Relaxed structures: HfSe3

In HfSe3, one Se atom in 24 (site 1 of 3) was replaced by C, Nb or W. All runs used one cell of 32 atoms, in which the atoms and the lattice relaxed.

C substituting for Se (site 1 of 3) in HfSe3 (P21/m), 1 in 24, relaxed in r2SCAN+D3(BJ):
32
Lattice="-5.3639 7.5329 -0.0121 -5.3639 -7.5329 -0.0121 4.1539 0 9.3513" pbc="T T T"
Se -3.454 -2.843 1.598
Se -8.818 0.96 1.586
Se -5.788 0.954 1.633
Se -3.433 0.971 1.617
Se -5.788 4.696 1.633
Se -3.433 4.679 1.617
Se -5.808 -2.85 1.675
Se -0.444 0.966 1.687
Hf -4.604 -0.938 3.204
Hf -4.604 6.587 3.204
Hf -4.599 -4.708 3.269
Hf -4.621 2.825 3.257
Se -1.93 -4.708 4.221
Se -1.922 -1.016 4.165
Se -7.286 -0.867 4.153
Se -1.941 2.825 4.247
Se -4.611 -2.793 5.191
Se -4.603 0.918 5.19
Se 0.753 0.909 5.203
Se -4.603 4.731 5.19
Hf -1.927 -6.558 6.195
Hf -1.927 -2.858 6.195
Hf -1.921 0.747 6.16
Hf -1.921 4.903 6.16
C -1.517 2.825 6.408
Se -3.152 -4.708 7.737
Se -2.978 2.825 7.692
Se -0.752 -4.708 7.793
Se -0.709 -0.963 7.795
Se -6.073 -0.92 7.783
Se -3.066 -1.036 7.883
Se 2.298 -0.847 7.895

C substituting for Se (site 1 of 3) in HfSe3 (P21/m), 1 in 24, relaxed in rVV10:
32
Lattice="-5.4379 7.6262 -0.0311 -5.4379 -7.6262 -0.0311 4.2442 0 9.4373" pbc="T T T"
Se -8.897 0.973 1.536
Se -3.459 -2.879 1.567
Se -5.866 0.965 1.603
Se -3.442 0.985 1.583
Se -3.442 4.734 1.583
Se -5.866 4.754 1.603
Se -5.881 -2.887 1.657
Se -0.443 0.98 1.688
Hf -4.644 -0.949 3.188
Hf -4.667 2.86 3.239
Hf -4.644 6.668 3.188
Hf -4.638 -4.766 3.26
Se -1.938 -4.766 4.244
Se -1.931 -1.025 4.184
Se -7.369 -0.881 4.153
Se -1.949 2.86 4.256
Se -4.658 -2.826 5.219
Se -4.651 0.931 5.215
Se -4.651 4.789 5.215
Se 0.78 0.919 5.25
Hf -1.942 0.758 6.216
Hf -1.942 4.962 6.216
Hf -1.942 -6.64 6.258
Hf -1.942 -2.893 6.258
C -1.529 2.86 6.496
Se -3.206 -4.766 7.807
Se -6.123 -0.941 7.825
Se -3.02 2.86 7.792
Se -0.739 -4.766 7.875
Se -0.686 -0.966 7.856
Se -3.108 -1.049 7.97
Se 2.33 -0.857 8.001

C substituting for Se (site 1 of 3) in HfSe3 (P21/m), 1 in 24, relaxed in HSE06+D3(BJ):
32
Lattice="-5.2667 7.4686 -0.0155 -5.2667 -7.4686 -0.0155 4.0853 0 9.1075" pbc="T T T"
Se -3.386 -2.824 1.472
Se -8.653 0.957 1.456
Se -5.706 0.953 1.537
Se -3.363 0.968 1.482
Se -5.706 4.649 1.537
Se -3.363 4.634 1.482
Se -5.727 -2.83 1.595
Se -0.46 0.963 1.611
Hf -4.513 -0.926 3.08
Hf -4.529 2.801 3.138
Hf -4.513 6.527 3.08
Hf -4.506 -4.668 3.159
Se -1.884 -1.011 4.037
Se -7.151 -0.856 4.022
Se -1.887 -4.668 4.093
Se -1.895 2.801 4.144
Se -4.521 -2.761 5.067
Se -4.514 0.911 5.064
Se 0.745 0.894 5.083
Se -4.514 4.691 5.064
Hf -1.878 0.73 6.038
Hf -1.878 4.872 6.038
Hf -1.892 -6.499 6.063
Hf -1.892 -2.837 6.063
C -1.486 2.801 6.243
Se -2.946 2.801 7.531
Se -3.115 -4.668 7.596
Se -0.719 -4.668 7.641
Se -0.656 -0.983 7.635
Se -5.922 -0.885 7.619
Se -3.002 -1.028 7.769
Se 2.265 -0.84 7.785

Nb substituting for Se (site 1 of 3) in HfSe3 (P21/m), 1 in 24, relaxed in r2SCAN+D3(BJ):
32
Lattice="-5.3091 7.398 -0.1839 -5.3091 -7.398 -0.1839 4.4043 0 9.4576" pbc="T T T"
Nb -4.283 2.774 0.092
Se -8.44 0.931 1.178
Se -5.66 -2.762 1.309
Se -5.747 0.982 1.338
Se -5.747 4.566 1.338
Se -3.131 -2.781 1.362
Se -0.351 0.912 1.493
Se -3.017 0.966 1.455
Se -3.017 4.583 1.455
Hf -4.452 -4.624 2.872
Hf -4.436 -0.941 2.899
Hf -4.436 6.49 2.899
Hf -4.452 2.774 3.033
Se -7.12 -0.851 3.81
Se -1.811 -0.998 3.994
Se -1.861 -4.624 4.108
Se -1.823 2.774 4.079
Se -4.525 -2.785 4.903
Se -4.504 0.915 4.968
Se -4.504 4.634 4.968
Se 0.784 0.935 5.087
Hf -1.876 0.809 5.937
Hf -1.876 4.74 5.937
Hf -1.916 -6.495 6.056
Hf -1.916 -2.752 6.056
Se -5.975 -0.954 7.432
Se -3.341 -4.624 7.569
Se -3.183 -0.892 7.562
Se -0.665 -0.896 7.616
Se -0.852 -4.624 7.694
Se 2.126 -0.958 7.746
Se -1.819 2.774 7.731

Nb substituting for Se (site 1 of 3) in HfSe3 (P21/m), 1 in 24, relaxed in rVV10:
32
Lattice="-5.43 7.4802 -0.1607 -5.43 -7.4802 -0.1607 4.4619 0 9.498" pbc="T T T"
Nb -4.409 2.805 0.034
Se -8.663 0.942 1.19
Se -5.823 -2.796 1.31
Se -3.233 -2.813 1.35
Se -5.909 1.011 1.366
Se -5.909 4.6 1.366
Se -0.393 0.926 1.47
Se -3.123 0.988 1.455
Se -3.123 4.622 1.455
Hf -4.581 -4.675 2.885
Hf -4.564 -0.978 2.92
Hf -4.564 6.588 2.92
Hf -4.572 2.805 3.115
Se -7.303 -0.843 3.871
Se -1.873 -1.027 4.031
Se -1.931 -4.675 4.145
Se -1.876 2.805 4.111
Se -4.647 -2.822 4.968
Se -4.614 0.91 5.024
Se -4.614 4.7 5.024
Se 0.783 0.951 5.128
Hf -1.922 0.8 5.995
Hf -1.922 4.81 5.995
Hf -1.961 -6.53 6.168
Hf -1.961 -2.82 6.168
Se -6.105 -0.974 7.545
Se -3.56 -4.675 7.622
Se -0.7 -4.675 7.675
Se -3.249 -0.909 7.668
Se -0.675 -0.896 7.706
Se 2.181 -0.961 7.829
Se -2.017 2.805 7.818

Nb substituting for Se (site 1 of 3) in HfSe3 (P21/m), 1 in 24, relaxed in HSE06+D3(BJ):
32
Lattice="-5.2195 7.3035 -0.1478 -5.2195 -7.3035 -0.1478 4.2732 0 9.2382" pbc="T T T"
Nb -4.268 2.739 0.07
Se -8.319 0.921 1.15
Se -5.622 -2.725 1.274
Se -3.1 -2.747 1.298
Se -5.698 0.951 1.309
Se -5.698 4.527 1.309
Se -2.999 0.936 1.403
Se -0.402 0.899 1.422
Se -2.999 4.541 1.403
Hf -4.401 -4.565 2.817
Hf -4.392 -0.925 2.854
Hf -4.392 6.403 2.854
Hf -4.403 2.739 2.957
Se -7.026 -0.843 3.759
Se -1.807 -0.983 3.907
Se -1.843 -4.565 4.017
Se -1.805 2.739 3.987
Se -4.459 -2.758 4.85
Se -4.446 0.905 4.914
Se -4.446 4.573 4.914
Se 0.761 0.932 4.998
Hf -1.853 0.804 5.859
Hf -1.853 4.673 5.859
Hf -1.88 -6.42 5.965
Hf -1.88 -2.709 5.965
Se -3.272 -4.565 7.434
Se -5.834 -0.962 7.375
Se -3.149 -0.894 7.48
Se -0.614 -0.864 7.522
Se -0.859 -4.565 7.636
Se 2.07 -0.932 7.628
Se -2.036 2.739 7.652

W substituting for Se (site 1 of 3) in HfSe3 (P21/m), 1 in 24, relaxed in r2SCAN+D3(BJ):
32
Lattice="-5.3096 7.3865 -0.2066 -5.3096 -7.3865 -0.2066 4.441 0 9.4413" pbc="T T T"
W -4.252 2.77 0.154
Se -8.406 0.939 1.129
Se -5.629 -2.761 1.277
Se -3.096 -2.786 1.336
Se -5.728 0.994 1.281
Se -5.728 4.546 1.281
Se -2.983 0.973 1.396
Se -2.983 4.566 1.396
Se -0.32 0.914 1.484
Hf -4.427 -4.617 2.847
Hf -4.408 -0.923 2.854
Hf -4.408 6.463 2.854
Hf -4.43 2.77 2.992
Se -7.097 -0.86 3.751
Se -1.787 -0.987 3.958
Se -1.847 -4.617 4.085
Se -1.81 2.77 4.058
Se -4.511 -2.766 4.861
Se -4.494 0.923 4.941
Se -4.494 4.617 4.941
Se 0.798 0.92 5.068
Hf -1.863 0.808 5.914
Hf -1.863 4.732 5.914
Hf -1.925 -6.497 6.019
Hf -1.925 -2.736 6.019
Se -5.983 -0.935 7.383
Se -3.394 -4.617 7.55
Se -3.19 -0.88 7.526
Se -0.673 -0.912 7.59
Se -0.942 -4.617 7.705
Se 2.12 -0.967 7.732
Se -1.616 2.77 7.708

W substituting for Se (site 1 of 3) in HfSe3 (P21/m), 1 in 24, relaxed in rVV10:
32
Lattice="-5.4318 7.4775 -0.2145 -5.4318 -7.4775 -0.2145 4.5534 0 9.5363" pbc="T T T"
W -4.356 2.804 0.108
Se -8.601 0.947 1.108
Se -5.745 -2.796 1.257
Se -3.169 -2.817 1.322
Se -5.852 1.007 1.279
Se -5.852 4.601 1.279
Se -3.048 0.989 1.398
Se -3.048 4.619 1.398
Se -0.313 0.927 1.472
Hf -4.525 -4.673 2.856
Hf -4.503 -0.949 2.875
Hf -4.503 6.557 2.875
Hf -4.523 2.804 3.032
Se -7.251 -0.863 3.778
Se -1.819 -1.006 3.993
Se -1.888 -4.673 4.116
Se -1.847 2.804 4.095
Se -4.613 -2.809 4.917
Se -4.588 0.927 4.989
Se -4.588 4.681 4.989
Se 0.819 0.94 5.132
Hf -1.904 0.808 5.978
Hf -1.904 4.8 5.978
Hf -1.958 -6.562 6.105
Hf -1.958 -2.785 6.105
Se -6.117 -0.949 7.469
Se -3.524 -4.673 7.617
Se -3.261 -0.895 7.617
Se -0.853 -4.673 7.727
Se -0.685 -0.921 7.683
Se 2.171 -0.975 7.832
Se -1.711 2.804 7.804

W substituting for Se (site 1 of 3) in HfSe3 (P21/m), 1 in 24, relaxed in HSE06+D3(BJ):
32
Lattice="-5.2157 7.2985 -0.1867 -5.2157 -7.2985 -0.1867 4.3336 0 9.2747" pbc="T T T"
W -4.209 2.737 0.139
Se -8.248 0.931 1.094
Se -5.575 -2.725 1.242
Se -3.032 -2.755 1.281
Se -5.66 0.968 1.258
Se -5.66 4.506 1.258
Se -0.359 0.9 1.428
Se -2.942 0.952 1.351
Se -2.942 4.522 1.351
Hf -4.362 -4.562 2.794
Hf -4.342 -0.909 2.808
Hf -4.342 6.383 2.808
Hf -4.366 2.737 2.935
Se -6.983 -0.845 3.698
Se -1.767 -0.98 3.884
Se -1.822 -4.562 4.009
Se -1.779 2.737 3.979
Se -4.436 -2.736 4.809
Se -4.426 0.913 4.895
Se -4.426 4.56 4.895
Se 0.78 0.912 4.995
Hf -1.841 0.796 5.844
Hf -1.841 4.678 5.844
Hf -1.883 -6.42 5.951
Hf -1.883 -2.704 5.951
Se -5.847 -0.936 7.33
Se -3.322 -4.562 7.418
Se -3.161 -0.88 7.453
Se -0.631 -0.888 7.517
Se -0.912 -4.562 7.645
Se 2.055 -0.945 7.64
Se -1.734 2.737 7.638
